Relaxed structures: Ge2SiN4

In Ge2SiN4, every Ge atom was replaced by C, Zr, Hf or Pb. Each began in the structure of Ge2SiN4, and the atoms and the lattice relaxed within its symmetry.

C2SiN4 (Imma), unstable to distortion according to a learned potential, relaxed in PBEsol (VASP):
{"group": "Imma", "cell": {"a": 4.799, "b": 5.32, "c": 7.643}, "sites": [["C", "4d", 0.25, 0.25, 0.75], ["C", "4e", 0, 0.25, 0.1091], ["N", "8h", 0, 0.0494, 0.7403], ["N", "8i", 0.2424, 0.25, 0.0235], ["Si", "4b", 0, 0, 0.5]]}

Pb2SiN4 (Imma), relaxed in PBEsol (VASP):
{"group": "Imma", "cell": {"a": 6.224, "b": 6.425, "c": 9.003}, "sites": [["N", "8h", 0, 0.0522, 0.7498], ["N", "8i", 0.2403, 0.25, 0.96], ["Pb", "4a", 0, 0, 0], ["Pb", "4e", 0, 0.25, 0.3809], ["Si", "4d", 0.25, 0.25, 0.75]]}

Zr2SiN4 (Imma), held on the lattice of Ge2SiN4, relaxed in PBEsol (VASP):
{"group": "Imma", "cell": {"a": 5.687, "b": 5.715, "c": 8.071}, "sites": [["N", "8h", 0, 0.0443, 0.7496], ["N", "8i", 0.2499, 0.25, 0.9712], ["Si", "4d", 0.25, 0.25, 0.75], ["Zr", "4a", 0, 0, 0], ["Zr", "4e", 0, 0.25, 0.3732]]}
